HfTiZrPd (P4mm)

This crystal was built from HfTiNbPd (P4mm) by replacing Nb by Zr.

Method
The geometry is from r2SCAN (our DFT code, 500 eV cutoff) under symmetry constraints. Values from PBEsol (our DFT code) follow a separate relaxation.

Computing times, on virtual CPUs of a shared AMD EPYC server
Method | k-points | One run
r2SCAN (our DFT code) | 11×11×6 | 51 s on 1 CPU
PBEsol (our DFT code) | 11×11×6 | 29 s on 1 CPU
MS2 (GPAW) | 11×11×6 | not given
HSE06 (our DFT code) | 9×9×5 | 41 s on 4 CPUs
HISS+SOC (our DFT code) | 9×9×5 | 1.8 min on 12 CPUs
PBEsol+DMFT (w2dynamics) | 16×16×8 | not given
One run is the wall time to compute the 4-atom cell from scratch, at fixed geometry with those k-points, plus any analysis of its bands, orbitals and charges, which differs between methods. DMFT's k-points and times are for primitive cells, which can have fewer atoms, and one run covers its bands and all the iterations of its loop.

The plasma energy is the unscreened one, from the bands' slopes on the Fermi surface, which was sampled on a fine grid of its own, and not on the k-mesh. It is not the plasmon's energy, which is shifted by transitions between bands. Among metals that have been measured, Drude fits to optical data mostly come within 10% of such values for simple and noble metals. They are up to about 40% lower for transition metals and their compounds, and lower still for strongly correlated ones. The mean over directions is a root mean square. Spin-orbit coupling can matter with Hf: in tests on metals with 5d elements, it lowered the plasma energy by 5% typically and 17% at most. The resistivity is only the part that phonons cause in a perfect, ordered crystal, by the Boltzmann equation with harmonic phonons and no thermal expansion. In tests, half of 74 compounds measured 1.1 to 2 times r2SCAN's value, or 1.2 to 2.1 times PBEsol's, in part from their defects. A quarter measured more, carbides often several times as much, and a few about a third less than was computed. Spin-orbit coupling is left out, and can matter with Hf: in tests with Ta, W, Re, Ir and Pt, leaving it out put the resistivity 4 to 36% low. The mean over directions is the inverse of the mean conductivity, and is near a polycrystal's value.

Structure
data_HfTiZrPd
_symmetry_space_group_name_H-M 'P4mm'
_symmetry_Int_Tables_number 99
_cell_length_a 3.215
_cell_length_b 3.215
_cell_length_c 7.337
_cell_angle_alpha 90
_cell_angle_beta 90
_cell_angle_gamma 90
loop_
_atom_site_label
_atom_site_fract_x
_atom_site_fract_y
_atom_site_fract_z
Ti1 0 0 0.5311
Zr1 0.5 0.5 0.2652
Pd1 0.5 0.5 0.7388
Hf1 0 0 0.9776

Properties
Method | Formation energy (eV/atom) | Volume per atom (Å³) | Resistivity from phonons at 300 K (mean over directions), in μΩ cm | Drude plasma energy (mean over directions), in eV
r2SCAN | −0.311 | 18.96 | 45.0 | 3.77
PBEsol | −0.330 | 18.39 | 37.3 | 3.98

It has no band gap in r2SCAN. It has none in HSE06 or HISS+SOC either. Dynamical mean-field theory (PBEsol+DMFT in w2dynamics; U = 5.1 eV and J = 0.7 eV on Pd d; U = 3.7 eV and J = 0.57 eV on Ti d) describes the paramagnet at 600 K. Such results depend on U and J. The paramagnet is a Fermi liquid. It has a mass enhancement of 1.1 and no large unscreened d moment.

Stability
At 0 K, r2SCAN finds no imaginary vibration in a supercell of 128 atoms, though the machine-learned potential SevenNet-0 finds it unstable, with imaginary vibration in a supercell of 64 atoms (down to 37i cm⁻¹).